Relaxed structures from a DFT study of interstitial Ni in In2O3 (Ia-3)

They can include metastable forms and reference structures, such as a clean host or a free molecule. Learned potentials proposed many of the starting structures, and made any amorphous part.

A periodic cell (In64NiO96, charge +1, atomic moments summing to 1 μB), relaxed in r2SCAN:
161
Lattice="-10.1568 -10.1568 0 -10.1568 0 -10.1568 0 -10.1568 -10.1568" pbc="T T T"
O -11.558 -11.555 -19.32
O -14.268 -13.813 -18.969
O -16.578 -16.198 -18.888
In -13.069 -15.26 -17.768
In -12.403 -10.154 -17.777
In -10.174 -7.584 -17.451
In -15.245 -12.701 -17.43
Ni -9.766 -10.686 -17.241
O -8.742 -9.129 -16.8
O -16.577 -14.27 -16.652
O -16.148 -18.867 -16.564
O -14.268 -16.663 -16.57
O -13.89 -11.137 -16.635
O -11.174 -11.656 -16.548
O -18.889 -16.59 -16.203
O -13.818 -13.902 -16.205
O -11.563 -8.825 -16.162
In -7.577 -7.946 -15.257
In -12.692 -17.436 -15.233
In -15.238 -15.239 -15.229
In -17.776 -13.041 -15.227
In -12.755 -12.39 -15.179
In -10.152 -5.085 -15.226
In -10.28 -10.039 -14.926
O -13.797 -18.973 -14.252
O -16.652 -16.576 -14.262
O -11.585 -13.9 -14.253
O -13.809 -8.817 -14.265
O -8.765 -11.458 -14.228
O -11.129 -16.666 -13.888
O -16.202 -13.814 -13.888
O -14.298 -11.575 -13.877
O -9.133 -8.661 -13.877
O -11.129 -6.518 -13.895
O -13.893 -16.206 -13.81
O -18.971 -14.272 -13.801
O -8.816 -14.249 -13.828
O -6.412 -9.187 -13.817
O -11.559 -11.174 -13.739
In -15.226 -17.773 -13.033
In -10.146 -12.724 -13.009
In -17.422 -15.237 -12.696
In -12.359 -15.243 -12.686
In -7.923 -10.152 -12.668
In -2.877 -10.163 -12.69
In -13.085 -10.146 -12.667
In -12.36 -5.076 -12.707
In -5.084 -12.697 -12.36
In -10.155 -17.771 -12.348
In -15.246 -12.706 -12.338
In -10.158 -7.6 -12.33
O -11.504 -19.343 -11.575
O -8.819 -16.193 -11.589
O -13.897 -14.267 -11.574
O -16.578 -11.124 -11.574
O -6.408 -11.129 -11.571
O -11.49 -9.194 -11.603
O -8.802 -6.059 -11.589
O -11.131 -13.817 -11.486
O -19.344 -11.584 -11.467
O -9.179 -11.583 -11.488
O -14.266 -8.713 -11.494
O -4.115 -8.738 -11.492
O -6.042 -6.504 -11.495
O -11.123 -3.662 -11.499
O -11.583 -16.577 -11.122
O -16.666 -13.9 -11.115
O -6.507 -13.889 -11.13
O -13.815 -11.505 -11.119
O -3.651 -11.497 -11.118
O -8.731 -8.818 -11.128
O -11.591 -6.425 -11.14
In -7.618 -17.421 -10.162
In -10.158 -15.233 -10.153
In -5.089 -15.231 -10.162
In -17.763 -12.348 -10.156
In -15.215 -10.153 -10.171
In -10.155 -10.165 -10.155
In -5.082 -10.161 -10.15
In -0.02 -10.149 -10.17
In -12.688 -7.964 -10.154
In -2.557 -7.95 -10.163
In -7.606 -7.283 -10.155
In -10.145 -5.114 -10.2
In -5.076 -5.081 -10.152
In -12.717 -2.899 -10.181
In -12.696 -13.043 -10.145
In -7.616 -12.358 -10.145
O -8.732 -13.895 -9.181
O -11.579 -11.501 -9.186
O -16.606 -8.789 -9.22
O -6.504 -8.819 -9.182
O -13.812 -6.418 -9.203
O -3.661 -6.423 -9.179
O -8.733 -3.74 -9.206
O -9.189 -16.653 -8.822
O -14.267 -13.815 -8.809
O -16.176 -11.596 -8.83
O -6.046 -11.582 -8.81
O -11.119 -8.733 -8.824
O -1.005 -8.729 -8.811
O -9.183 -6.502 -8.82
O -11.546 -4.215 -8.797
O -11.498 -14.27 -8.721
O -8.816 -11.129 -8.726
O -13.883 -9.192 -8.731
O -3.753 -9.189 -8.726
O -6.418 -6.049 -8.73
O -8.763 -0.859 -8.729
In -10.155 -12.699 -7.953
In -15.211 -7.596 -7.978
In -5.088 -7.616 -7.951
In -10.239 -2.774 -8.021
In -7.959 -15.233 -7.615
In -12.345 -10.161 -7.615
In -7.28 -10.16 -7.612
In -17.255 -10.121 -7.646
In -7.948 -5.105 -7.605
In -2.887 -5.079 -7.614
In -10.157 -7.621 -7.276
In -5.065 -2.55 -7.263
O -13.888 -11.13 -6.501
O -8.817 -9.191 -6.497
O -1.349 -6.055 -6.496
O -11.501 -6.044 -6.505
O -6.439 -4.088 -6.501
O -9.188 -13.819 -6.41
O -11.12 -11.584 -6.413
O -6.05 -8.735 -6.413
O -4.122 -6.496 -6.414
O -9.211 -3.698 -6.431
O -6.504 -11.502 -6.043
O -11.579 -8.818 -6.048
O -8.736 -6.432 -6.043
O -3.653 -3.742 -6.038
O -6.484 -1.325 -6.042
In -12.685 -12.358 -5.075
In -15.206 -10.161 -5.059
In -10.155 -10.159 -5.071
In -5.094 -10.154 -5.071
In -7.622 -7.966 -5.071
In -2.561 -7.257 -5.072
In -10.161 -5.098 -5.063
In -5.097 -5.064 -5.076
In -7.649 -2.841 -5.096
O -8.728 -11.5 -4.091
O -6.512 -6.411 -4.113
O -1.417 -3.744 -4.107
O -9.189 -8.735 -3.728
O -3.75 -6.038 -3.655
O -6.072 -3.628 -3.75
O -4.095 -1.431 -3.729
O -11.49 -11.132 -3.643
O -6.419 -9.181 -3.641
In -10.151 -12.699 -2.874
In -5.087 -7.605 -2.884
In -7.963 -10.151 -2.528
In -7.279 -5.067 -2.547
O -3.747 -4.113 -1.436
O -6.055 -6.493 -1.346
O -8.738 -8.81 -0.96

A periodic cell (In64NiO96, charge +3, atomic moments summing to 1 μB), relaxed in r2SCAN:
161
Lattice="-10.1568 -10.1568 0 -10.1568 0 -10.1568 0 -10.1568 -10.1568" pbc="T T T"
O -11.81 -11.568 -19.134
O -14.186 -13.732 -18.977
O -16.557 -16.174 -18.887
In -13.007 -15.449 -17.81
Ni -12.696 -12.696 -17.774
In -12.385 -9.943 -17.739
In -15.429 -12.743 -17.513
In -10.126 -7.601 -17.419
O -13.792 -11.357 -16.921
O -8.835 -9.217 -16.661
O -16.214 -18.88 -16.578
O -14.275 -16.664 -16.574
O -16.543 -14.303 -16.64
O -11.205 -11.66 -16.572
O -13.582 -13.824 -16.415
O -18.876 -16.577 -16.193
O -11.563 -8.818 -16.162
In -12.67 -17.461 -15.211
In -15.247 -15.286 -15.233
In -17.776 -13.041 -15.206
In -10.149 -10.168 -15.208
In -7.624 -7.975 -15.229
In -10.149 -5.077 -15.223
In -12.679 -12.386 -15.055
O -13.822 -18.966 -14.271
O -16.664 -16.583 -14.27
O -8.743 -11.511 -14.271
O -13.819 -8.849 -14.314
O -11.562 -13.93 -14.23
O -11.124 -16.672 -13.883
O -16.156 -13.819 -13.925
O -14.289 -11.575 -13.949
O -9.194 -8.735 -13.895
O -11.123 -6.509 -13.88
O -13.883 -16.187 -13.843
O -18.961 -14.259 -13.79
O -8.804 -14.278 -13.802
O -11.489 -11.127 -13.777
O -6.423 -9.19 -13.817
In -15.244 -17.776 -13.047
In -10.125 -12.724 -13.007
In -12.349 -15.252 -12.668
In -17.415 -15.245 -12.704
In -13.041 -10.129 -12.692
In -7.968 -10.148 -12.699
In -2.886 -10.14 -12.723
In -12.351 -5.106 -12.7
In -5.11 -12.668 -12.384
In -10.147 -17.773 -12.345
In -15.24 -12.704 -12.349
In -10.149 -7.619 -12.348
O -8.812 -16.201 -11.575
O -13.896 -14.26 -11.593
O -16.587 -11.133 -11.602
O -6.431 -11.114 -11.59
O -11.499 -9.168 -11.589
O -8.804 -6.048 -11.596
O -11.508 -19.361 -11.549
O -11.123 -13.815 -11.482
O -19.393 -11.573 -11.467
O -9.195 -11.565 -11.499
O -14.269 -8.726 -11.512
O -4.111 -8.72 -11.509
O -6.038 -6.497 -11.503
O -11.102 -3.66 -11.443
O -13.819 -11.494 -11.164
O -3.673 -11.462 -11.162
O -11.569 -16.583 -11.121
O -16.675 -13.896 -11.142
O -6.491 -13.881 -11.121
O -8.738 -8.809 -11.122
O -11.573 -6.386 -11.078
In -12.713 -2.849 -10.337
In -10.144 -20.263 -10.158
In -7.611 -17.417 -10.163
In -15.232 -15.224 -10.16
In -12.693 -13.032 -10.156
In -17.772 -12.35 -10.186
In -7.648 -12.348 -10.178
In -15.242 -10.158 -10.169
In -10.166 -10.152 -10.152
In -5.104 -10.124 -10.181
In -12.692 -7.978 -10.167
In -2.565 -7.93 -10.181
In -7.615 -7.271 -10.169
In -10.094 -5.082 -10.188
In -10.152 -15.231 -10.146
O -8.721 -13.894 -9.175
O -11.591 -11.491 -9.188
O -16.673 -8.815 -9.199
O -6.51 -8.798 -9.186
O -13.829 -6.417 -9.23
O -3.655 -6.4 -9.188
O -8.755 -3.728 -9.183
O -6.088 -11.561 -8.854
O -9.177 -16.669 -8.814
O -14.265 -13.798 -8.826
O -16.237 -11.581 -8.829
O -11.135 -8.727 -8.815
O -0.96 -8.727 -8.818
O -9.208 -6.47 -8.812
O -8.848 -0.932 -8.751
O -11.489 -14.263 -8.722
O -8.831 -11.122 -8.731
O -13.905 -9.174 -8.742
O -3.768 -9.143 -8.737
O -6.431 -6.039 -8.748
O -11.599 -3.878 -8.47
In -10.158 -12.695 -7.953
In -15.265 -7.634 -7.973
In -5.096 -7.584 -7.96
In -9.963 -2.492 -7.879
In -7.973 -15.247 -7.619
In -12.362 -10.164 -7.617
In -17.419 -10.145 -7.616
In -7.298 -10.132 -7.642
In -7.937 -5.103 -7.593
In -2.873 -5.071 -7.618
In -10.139 -7.651 -7.275
In -5.077 -2.54 -7.282
O -13.903 -11.129 -6.513
O -8.804 -9.196 -6.487
O -11.467 -6.092 -6.498
O -1.33 -6.061 -6.493
O -6.404 -4.113 -6.504
O -9.154 -13.811 -6.406
O -11.126 -11.594 -6.409
O -6.027 -8.765 -6.423
O -4.1 -6.508 -6.42
O -9.147 -3.674 -6.381
O -6.48 -11.507 -6.052
O -6.514 -1.341 -6.06
O -11.58 -8.835 -6.047
O -8.725 -6.437 -6.049
O -3.644 -3.744 -6.047
In -12.698 -12.36 -5.079
In -15.24 -10.16 -5.089
In -10.16 -10.168 -5.075
In -7.62 -7.964 -5.066
In -2.543 -7.257 -5.068
In -10.131 -5.111 -5.054
In -5.069 -5.083 -5.083
In -7.587 -2.887 -5.057
In -5.14 -10.153 -5.047
O -8.716 -11.495 -4.093
O -6.497 -6.426 -4.114
O -1.416 -3.741 -4.071
O -4.112 -1.42 -3.753
O -9.197 -8.738 -3.732
O -6.04 -3.67 -3.736
O -11.496 -11.132 -3.642
O -6.431 -9.187 -3.639
O -3.736 -6.067 -3.646
In -10.151 -12.688 -2.886
In -5.086 -7.616 -2.888
In -7.976 -10.147 -2.531
In -7.267 -5.087 -2.536
O -3.746 -4.108 -1.458
O -6.041 -6.5 -1.341
O -8.728 -8.808 -0.965
In -5.086 -5.067 -0.027

A periodic cell (In32NiO48, charge +4), relaxed in r2SCAN:
81
Lattice="0 0 -10.1568 0 10.1568 0 10.1568 0 0" pbc="T T T"
In 10.103 0.011 -10.13
In 4.982 5.093 -10.1
In 2.507 8.049 -10.108
In 5.014 10.15 -10.124
In 7.522 7.303 -10.045
O 3.625 1.342 -9.137
O 1.331 6.51 -9.115
O 8.678 8.871 -9.116
O 6.692 3.857 -9.003
O 9.125 1.661 -8.787
O 0.835 3.776 -8.819
In 8.869 4.026 -8.823
O 4.106 8.709 -8.784
O 6.374 1.038 -8.723
O 3.645 4.09 -8.714
O 1.294 9.254 -8.675
O 5.933 6.317 -8.583
O 8.469 6.1 -8.469
In 5.025 2.573 -7.915
In 10.089 7.699 -7.863
In 7.887 0.065 -7.552
In 2.146 5.122 -7.553
In 2.907 10.145 -7.568
Ni 6.995 5.209 -7.481
In 5 7.653 -7.191
In 0.187 2.324 -7.135
O 8.524 4.256 -6.636
O 5.974 3.929 -6.528
O 6.37 9.191 -6.47
O 1.415 0.879 -6.372
O 4.127 1.487 -6.365
O 3.665 6.09 -6.442
O 0.886 6.507 -6.376
O 9.143 8.83 -6.368
O 6.575 6.39 -6.106
O 8.742 1.43 -6.025
O 1.309 3.73 -6.022
O 3.619 8.841 -5.989
In 7.552 2.948 -5.084
In 7.606 7.998 -5.063
In 5.036 0.008 -5.021
In 10.115 0.018 -4.985
In 2.534 2.202 -4.998
In 10.073 5.127 -5.032
In 5.02 5.165 -5.034
In 2.469 7.317 -5.023
O 6.48 1.382 -4.124
O 3.641 3.768 -4.128
O 8.664 6.455 -4.051
O 1.383 8.841 -4.052
O 0.933 1.453 -3.699
O 9.102 3.703 -3.702
O 6.365 4.161 -3.663
O 4.084 6.56 -3.704
O 6.016 8.711 -3.714
O 3.705 0.984 -3.605
O 1.277 6.059 -3.57
O 8.764 9.22 -3.621
In 5.038 2.557 -2.903
In 10.097 7.689 -2.878
In 2.932 5.093 -2.58
In 2.16 0.014 -2.499
In 7.868 5.132 -2.502
In 7.207 10.134 -2.545
In 10.095 2.523 -2.198
In 5.024 7.644 -2.139
O 1.407 4.024 -1.521
O 8.746 0.978 -1.405
O 5.935 1.381 -1.375
O 3.69 9.201 -1.386
O 4.133 3.663 -1.305
O 6.358 6.058 -1.292
O 9.102 6.569 -1.279
O 0.907 8.726 -1.287
O 1.344 1.351 -0.919
O 3.537 6.415 -0.909
O 6.455 8.818 -0.901
O 8.738 3.791 -0.836
In 0.44 5.435 -0.455
In 7.443 2.073 -0.126
In 2.542 2.836 -0.017

A periodic cell (In32NiO48, charge +3, atomic moments summing to 1 μB), relaxed in r2SCAN:
81
Lattice="0 0 -10.1568 0 10.1568 0 10.1568 0 0" pbc="T T T"
In 0.026 5.087 -10.149
O 3.672 1.382 -9.163
O 6.546 3.701 -9.173
O 1.736 6.429 -9.151
O 8.764 8.847 -9.19
Ni 3.861 6.379 -8.977
O 3.776 4.418 -8.855
O 4.06 8.382 -8.872
O 6.407 0.93 -8.752
O 9.187 1.461 -8.821
O 1.013 3.684 -8.789
O 8.808 6.11 -8.753
O 5.817 6.414 -8.839
O 1.361 9.219 -8.779
In 5.143 2.519 -7.939
In 0.024 7.681 -7.935
In 2.838 0.034 -7.598
In 7.993 0.038 -7.617
In 7.283 5.084 -7.613
In 2.116 4.996 -7.463
In 10.128 2.552 -7.263
In 5.192 7.74 -7.117
O 3.757 6.097 -6.594
O 1.328 0.999 -6.511
O 8.818 4.15 -6.515
O 6.465 9.272 -6.466
O 4.101 1.455 -6.44
O 6.04 3.696 -6.428
O 0.963 6.521 -6.431
O 9.208 8.771 -6.418
O 8.725 1.377 -6.051
O 6.549 6.458 -6.066
O 3.667 8.871 -6.078
O 1.372 3.723 -5.982
In 5.089 0.06 -5.069
In 10.147 0.052 -5.07
In 2.538 2.21 -5.073
In 7.63 2.916 -5.076
In 5.103 5.117 -5.071
In 10.133 5.114 -5.065
In 2.535 7.33 -5.089
In 7.657 8.014 -5.057
O 3.665 3.78 -4.154
O 6.519 1.376 -4.124
O 8.739 6.456 -4.107
O 1.438 8.863 -4.138
O 3.742 1.001 -3.676
O 0.968 1.472 -3.744
O 9.199 3.678 -3.742
O 1.353 6.088 -3.677
O 4.103 6.537 -3.732
O 6.048 8.766 -3.747
O 8.822 9.228 -3.655
O 6.428 4.156 -3.638
In 5.093 2.543 -2.95
In 0.004 7.658 -2.93
In 7.283 0.041 -2.557
In 2.184 0.076 -2.586
In 2.871 5.089 -2.583
In 8.038 5.097 -2.563
In 0.006 2.576 -2.203
In 5.099 7.666 -2.213
O 6.516 6.117 -1.47
O 8.822 1.006 -1.449
O 6.043 1.466 -1.355
O 4.087 3.619 -1.404
O 1.357 4.162 -1.415
O 0.895 8.841 -1.416
O 3.726 9.238 -1.441
O 9.281 6.53 -1.328
O 1.439 1.384 -0.968
O 8.737 3.773 -0.951
O 6.496 8.843 -0.96
O 3.745 6.432 -0.891
In 5.36 4.838 -0.311
In 2.402 8.102 -0.193
In 7.689 7.342 -0.061
In 5.082 0.033 -0.043
In 10.141 0.073 -0.013
In 7.647 2.172 -0.026
In 2.534 2.92 -0.025

A periodic cell (In32NiO48, charge +3, atomic moments summing to 1 μB), relaxed in r2SCAN:
81
Lattice="0 0 -10.1568 0 10.1568 0 10.1568 0 0" pbc="T T T"
In 5.089 10.153 -10.154
O 3.555 1.343 -9.167
O 6.485 3.74 -9.182
O 1.413 6.447 -9.152
O 8.715 8.721 -9.159
Ni 1.213 1.262 -8.901
O 1.34 9.505 -8.878
O 9.263 1.34 -8.825
O 1.034 3.274 -8.845
O 3.731 4.138 -8.759
O 6.071 6.516 -8.815
O 4.099 8.711 -8.803
O 6.428 0.988 -8.733
O 8.846 5.956 -8.736
In 5.075 2.559 -7.946
In 10.098 7.544 -7.922
In 2.239 5.067 -7.586
In 7.243 5.081 -7.611
In 7.96 10.152 -7.606
In 3.045 10.064 -7.516
In 5.119 7.594 -7.257
In 9.992 2.664 -7.144
O 1.322 1.027 -6.792
O 3.756 6.047 -6.499
O 6.431 9.197 -6.505
O 4.118 1.42 -6.406
O 6.036 3.652 -6.41
O 8.763 4.19 -6.433
O 0.986 6.483 -6.423
O 9.211 8.751 -6.432
O 1.397 3.744 -6.057
O 8.727 1.359 -6.017
O 6.52 6.424 -6.042
O 3.709 8.785 -5.99
In 5.111 0.004 -5.051
In 10.146 0.008 -5.083
In 2.564 2.236 -5.097
In 5.096 5.096 -5.065
In 2.554 7.262 -5.073
In 7.618 7.964 -5.071
In 7.585 2.906 -5.033
In 0.004 5.105 -5.036
O 1.428 8.842 -4.166
O 6.502 1.347 -4.103
O 3.651 3.758 -4.121
O 8.723 6.422 -4.109
O 3.732 0.991 -3.666
O 1.005 1.422 -3.73
O 9.204 3.654 -3.723
O 1.35 6.063 -3.65
O 4.123 6.526 -3.737
O 6.05 8.729 -3.736
O 8.823 9.202 -3.652
O 6.424 4.122 -3.641
In 5.093 2.55 -2.907
In 10.145 7.598 -2.936
In 2.911 5.126 -2.567
In 2.228 10.126 -2.583
In 7.227 10.153 -2.566
In 7.966 5.081 -2.536
In 0.001 2.555 -2.189
In 5.09 7.627 -2.194
O 8.76 1.001 -1.487
O 4.199 3.731 -1.398
O 1.383 4.109 -1.415
O 6.426 6.054 -1.439
O 0.995 8.692 -1.407
O 3.734 9.213 -1.411
O 6.01 1.433 -1.328
O 9.215 6.502 -1.34
O 3.654 6.439 -0.961
O 6.523 8.826 -0.954
O 8.76 3.727 -0.948
O 1.328 1.33 -0.759
In 9.871 9.896 -0.274
In 2.713 2.978 -0.14
In 7.584 2.221 -0.019
In 0.017 5.066 -0.026
In 5.107 5.127 0.001
In 7.606 7.218 -0.022
In 2.554 7.976 -0.018

A periodic cell (In32NiO48, charge +3, atomic moments summing to 1 μB), relaxed in r2SCAN:
81
Lattice="0 0 -10.1568 0 10.1568 0 10.1568 0 0" pbc="T T T"
In 7.567 2.125 -10.077
In 2.556 2.829 -10.082
In 5.08 5.052 -10.107
In 10.128 5.058 -10.076
In 7.598 7.233 -10.134
In 2.532 7.952 -10.119
In 5.087 10.097 -10.13
In 10.112 10.055 -10.084
O 3.636 1.278 -9.191
O 6.497 3.706 -9.193
O 1.421 6.369 -9.182
O 8.688 8.77 -9.154
O 9.171 1.367 -8.783
O 0.977 3.622 -8.766
O 6.02 6.482 -8.794
O 4.111 8.678 -8.795
O 6.401 0.916 -8.696
O 3.732 4.065 -8.689
O 8.795 6.017 -8.686
O 1.329 9.141 -8.71
In 5.084 2.488 -7.967
In 10.136 7.613 -7.966
In 2.193 5.045 -7.583
In 7.177 5.061 -7.623
In 2.896 10.061 -7.622
In 7.94 10.111 -7.571
In 10.129 2.469 -7.251
In 5.056 7.571 -7.238
O 8.714 4.025 -6.616
O 1.351 0.909 -6.506
O 4.188 1.298 -6.469
O 6.398 9.141 -6.49
O 5.965 3.623 -6.39
O 3.7 5.986 -6.439
O 0.966 6.502 -6.426
O 9.188 8.69 -6.376
O 8.732 1.304 -6.003
O 6.494 6.377 -6.001
O 3.632 8.759 -6.009
O 1.299 3.69 -5.883
In 9.769 5.335 -5.392
In 2.689 1.99 -5.225
In 7.546 2.825 -5.092
In 7.571 7.995 -5.054
In 5.045 5.047 -5.04
In 2.522 7.23 -5.04
In 5.089 10.074 -5.046
In 10.147 10.133 -5.034
O 6.464 1.316 -4.09
O 8.663 6.49 -4.056
O 1.391 8.741 -4.056
O 3.416 3.679 -4.026
O 9.114 3.8 -3.871
O 1.007 1.481 -3.705
In 1.008 3.6 -3.657
O 4.102 6.494 -3.693
O 6.052 8.719 -3.697
O 3.733 0.909 -3.648
O 6.336 4.055 -3.618
O 1.295 5.84 -3.6
O 8.821 9.208 -3.595
In 5.034 2.478 -2.834
In 10.115 7.593 -2.826
In 7.285 0.021 -2.532
In 7.922 5.04 -2.541
In 2.167 10.128 -2.521
In 3.018 5.188 -2.397
In 5.11 7.635 -2.158
Ni 10.093 2.404 -1.498
O 1.212 3.88 -1.479
O 8.881 1.023 -1.367
O 6.414 5.999 -1.403
O 3.715 9.179 -1.403
O 6.058 1.393 -1.312
O 4.057 3.643 -1.301
O 9.181 6.394 -1.319
O 0.949 8.712 -1.309
O 8.811 3.59 -0.958
O 6.543 8.808 -0.958
O 1.317 1.335 -0.908
O 3.695 6.44 -0.882

A periodic cell (In32NiO48, charge +2, atomic moments summing to 2 μB), relaxed in r2SCAN:
81
Lattice="0 0 -10.1568 0 10.1568 0 10.1568 0 0" pbc="T T T"
In 0.002 5.093 -10.146
In 7.609 7.293 -10.142
O 6.446 3.696 -9.256
O 3.645 1.344 -9.2
O 1.441 6.449 -9.197
O 8.757 8.828 -9.203
O 9.184 1.423 -8.814
O 0.958 3.675 -8.809
O 6.038 6.483 -8.828
O 4.123 8.732 -8.823
O 1.387 9.256 -8.793
O 6.417 0.961 -8.731
O 3.729 4.122 -8.733
O 8.83 6.079 -8.573
In 0.119 7.738 -8.071
In 5.046 2.514 -7.984
In 7.167 4.963 -7.739
In 2.905 0.009 -7.623
In 2.192 5.086 -7.63
In 7.949 10.144 -7.631
In 0.012 2.528 -7.29
In 5.098 7.632 -7.293
O 1.327 0.936 -6.51
O 3.736 6.071 -6.503
O 6.412 9.202 -6.484
O 4.102 1.428 -6.426
O 6.042 3.643 -6.448
O 8.835 4.238 -6.434
O 0.844 6.434 -6.405
O 9.163 8.583 -6.411
Ni 8.922 6.312 -6.317
O 8.737 1.35 -6.069
O 1.478 3.683 -6.072
O 6.67 6.41 -6.08
O 3.662 8.815 -6.057
In 5.055 0.033 -5.082
In 2.558 2.149 -5.068
In 7.611 2.892 -5.084
In 5.096 5.082 -5.092
In 2.558 7.293 -5.071
In 10.15 10.148 -5.081
In 7.505 8.075 -4.965
In 0.255 4.831 -4.829
O 8.807 6.406 -4.24
O 6.507 1.355 -4.121
O 3.655 3.745 -4.131
O 1.41 8.811 -4.125
O 4.15 6.51 -3.757
O 0.953 1.431 -3.743
O 9.169 3.609 -3.681
O 6.431 4.126 -3.674
O 5.986 8.793 -3.697
O 3.737 0.974 -3.646
O 1.403 6.074 -3.607
O 8.793 9.198 -3.642
In 5.079 2.546 -2.889
In -0.001 7.63 -2.892
In 2.194 0.006 -2.546
In 7.257 0.038 -2.514
In 2.935 5.069 -2.526
In 7.951 5.072 -2.526
In 5.075 7.625 -2.179
In 0.015 2.527 -2.149
O 8.815 0.983 -1.428
O 1.34 4.132 -1.428
O 6.427 6.057 -1.422
O 0.963 8.735 -1.354
O 3.74 9.2 -1.438
O 6.041 1.438 -1.343
O 4.11 3.646 -1.347
O 9.171 6.506 -1.348
O 1.438 1.347 -0.973
O 3.656 6.427 -0.983
O 6.51 8.824 -0.96
O 8.731 3.758 -0.934
In 0.002 0.029 -0.033
In 5.075 0.01 -0.009
In 7.617 2.179 -0.009
In 2.538 2.891 -0.004
In 5.05 5.082 -0.03
In 2.57 7.984 -0.037

A periodic cell (In32NiO48, charge +3, net moment 1 μB), relaxed in HSE06:
81
Lattice="0 0 -10.1568 0 10.1568 0 10.1568 0 0" pbc="T T T"
O 3.637 1.358 -9.191
O 6.49 3.766 -9.217
O 1.407 6.424 -9.171
O 8.445 8.722 -8.96
O 4.014 8.761 -8.861
O 6.385 1.041 -8.757
O 9.193 1.426 -8.82
O 0.963 3.681 -8.812
O 6.123 6.612 -8.821
O 3.747 4.135 -8.747
O 1.277 9.219 -8.742
O 8.699 6.293 -8.416
In 5.032 2.55 -7.971
In 0.19 7.644 -7.868
In 2.866 0.037 -7.637
In 7.924 0.202 -7.603
In 7.31 4.873 -7.63
In 2.212 5.039 -7.597
Ni 7.617 7.616 -7.617
In 4.888 7.589 -7.366
In 0.046 2.526 -7.262
O 6.535 8.94 -6.818
O 1.331 0.94 -6.487
O 8.85 4.035 -6.476
O 3.8 6.014 -6.492
O 4.114 1.395 -6.422
O 6.042 3.65 -6.414
O 1.063 6.472 -6.373
O 9.111 8.62 -6.413
O 6.789 6.511 -6.273
O 3.671 8.809 -6.063
O 8.744 1.31 -6.016
O 1.44 3.718 -6.043
In 2.524 2.179 -5.06
In 5.053 5.009 -5.074
In 4.999 0.003 -5.04
In 7.635 2.863 -5.042
In 0.028 5.051 -5.046
In 2.567 7.267 -5.027
In 0.002 10.138 -5.049
In 7.657 7.926 -4.9
O 6.477 1.316 -4.147
O 3.65 3.718 -4.104
O 1.419 8.801 -4.094
O 8.768 6.386 -4.02
O 4.153 6.477 -3.767
O 6.032 8.739 -3.822
O 0.956 1.408 -3.732
O 9.186 3.64 -3.713
O 6.426 4.105 -3.683
O 3.718 0.977 -3.646
O 1.364 6.044 -3.627
O 8.827 9.18 -3.611
In 5.064 2.54 -2.886
In 0.039 7.595 -2.847
In 7.27 0.045 -2.558
In 2.175 0.013 -2.537
In 7.965 5.031 -2.519
In 2.902 5.063 -2.54
In 0.013 2.536 -2.191
In 5.038 7.638 -2.231
O 6.407 6.052 -1.466
O 8.808 0.972 -1.394
O 6.048 1.436 -1.364
O 1.36 4.099 -1.431
O 3.714 9.189 -1.45
O 4.121 3.668 -1.345
O 9.202 6.494 -1.255
O 0.925 8.755 -1.31
O 6.466 8.847 -1.058
O 1.427 1.358 -0.973
O 3.658 6.432 -0.983
O 8.757 3.76 -0.93
In 7.577 7.307 -0.177
In 2.511 7.965 -0.051
In 5.05 0.025 -0.031
In 0.025 0.067 -0.003
In 7.599 2.213 -0.035
In 2.553 2.897 -0.017
In 0.078 5.073 -0.037
In 5.076 5.095 -0.028

A periodic cell (In32NiO48, charge +2, net moment 2 μB), relaxed in HSE06:
81
Lattice="0 0 -10.1568 0 10.1568 0 10.1568 0 0" pbc="T T T"
In 5.07 0.002 -10.154
O 3.504 1.34 -9.161
O 6.499 3.734 -9.183
O 1.422 6.428 -9.169
O 8.693 8.759 -9.174
Ni 1.235 1.24 -8.919
O 9.32 1.355 -8.829
O 1.002 3.494 -8.822
O 3.749 4.124 -8.758
O 6.063 6.501 -8.813
O 4.119 8.725 -8.792
O 1.334 9.321 -8.808
O 6.43 0.993 -8.742
O 8.833 6.015 -8.736
In 10.148 7.602 -7.951
In 5.069 2.555 -7.948
In 7.971 0.005 -7.612
In 2.216 5.067 -7.606
In 7.258 5.087 -7.617
In 3.007 10.044 -7.505
In 5.117 7.591 -7.257
In 10.043 2.661 -7.155
O 1.339 1.003 -6.67
O 3.744 6.042 -6.506
O 6.436 9.196 -6.504
O 4.124 1.404 -6.413
O 6.042 3.656 -6.419
O 8.774 4.172 -6.445
O 0.98 6.498 -6.428
O 9.202 8.755 -6.435
O 8.726 1.371 -6.044
O 1.405 3.749 -6.038
O 6.514 6.423 -6.045
O 3.716 8.774 -5.992
In 0.003 0.009 -5.095
In 5.112 0.002 -5.055
In 2.557 2.215 -5.095
In 0.003 5.108 -5.05
In 5.088 5.088 -5.075
In 2.546 7.258 -5.076
In 7.624 7.967 -5.08
In 7.591 2.905 -5.045
O 6.501 1.349 -4.1
O 3.657 3.744 -4.12
O 8.728 6.427 -4.109
O 1.427 8.832 -4.147
O 3.735 0.98 -3.664
O 0.995 1.421 -3.735
O 9.197 3.658 -3.727
O 1.35 6.063 -3.661
O 4.118 6.513 -3.739
O 6.054 8.728 -3.736
O 8.821 9.204 -3.66
O 6.424 4.117 -3.649
In 5.087 2.545 -2.904
In 10.147 7.601 -2.935
In 2.905 5.116 -2.571
In 2.213 10.147 -2.561
In 7.229 10.147 -2.561
In 7.968 5.082 -2.539
In 0.007 2.55 -2.192
In 5.084 7.623 -2.196
O 8.761 0.989 -1.471
O 4.172 3.716 -1.388
O 1.372 4.117 -1.436
O 6.428 6.053 -1.434
O 0.99 8.692 -1.404
O 3.728 9.201 -1.408
O 6.018 1.427 -1.331
O 9.205 6.503 -1.342
O 8.755 3.727 -0.961
O 3.659 6.435 -0.966
O 6.505 8.82 -0.959
O 1.355 1.333 -0.84
In 9.91 9.908 -0.254
In 2.66 3.004 -0.118
In 7.604 2.212 -0.015
In 0.011 5.068 -0.003
In 5.107 5.111 -0.003
In 7.603 7.228 -0.015
In 2.552 7.97 -0.001
